Computed properties of Ni2MnTl (Fm-3m)

This crystal was built from Ni2MnIn (Fm-3m) by replacing In by Tl.

The geometry is from PBE (VASP, 500 eV cutoff) under symmetry constraints. Single-point runs followed with r2SCAN (GPAW). Values from the machine-learned potential PET-OMat-S follow a separate relaxation.

Computing times, on virtual CPUs of a shared server
Method | k-points | One run
PBE (VASP) | 11×11×11 | not given
r2SCAN (GPAW) | 11×11×11 | 3.2 min on 4 CPUs
PET-OMat-S | n/a | under 1 s on 1 CPU
One run is the wall time to compute the 4-atom cell from scratch, at fixed geometry with those k-points, plus any analysis of its bands, orbitals and charges, which differs between methods.

The density of states is a broadened average over interpolated bands, and can be 20% or more from the value at the Fermi level itself. The formation energy's elemental references include antiferromagnetic fcc Mn. The Fermi velocity is from interpolated bands, which at times puts it 10 to 20% too low. Bulk Ni2MnTl was computed with parallel spins. At its relaxed geometry under PBE, the lower of two antiparallel starts ends about 55 meV per magnetic atom higher, and no other order was tried.

The crystal is cubic (Fm-3m). Its primitive cell in JSON:
{"lattice_angstrom": [[0.0, 3.0678, 3.0678], [3.0678, 0.0, 3.0678], [3.0678, 3.0678, 0.0]], "species": ["Mn", "Ni", "Ni", "Tl"], "fractional": [[0.5, 0.5, 0.5], [0.75, 0.75, 0.75], [0.25, 0.25, 0.25], [0.0, 0.0, 0.0]]}

Property | Method and value
Formation energy (eV/atom) | PBE gives 0.153, PET-OMat-S gives 0.145
Spin moment per atom (μB) | PBE gives 1.07, r2SCAN gives 1.23
Volume per atom (Å³) | PBE gives 14.44, PET-OMat-S gives 14.32
Bulk modulus (GPa) | PBE gives 126
Density of states at E_F (states/eV per atom) | PBE gives 0.70, r2SCAN gives 0.74
Shear modulus (GPa) | PBE gives 25
Highest phonon at Γ (cm⁻¹) | PBE gives 197, PET-OMat-S gives 198
Mean Fermi velocity (10⁵ m/s) | PBE gives 4.5, r2SCAN gives 4.2

It has no band gap in PBE.

At 0 K, PBE finds no imaginary vibration at the zone centre, though PET-OMat-S finds almost no stiffness against one strain. In PBE it is unstable against its elements.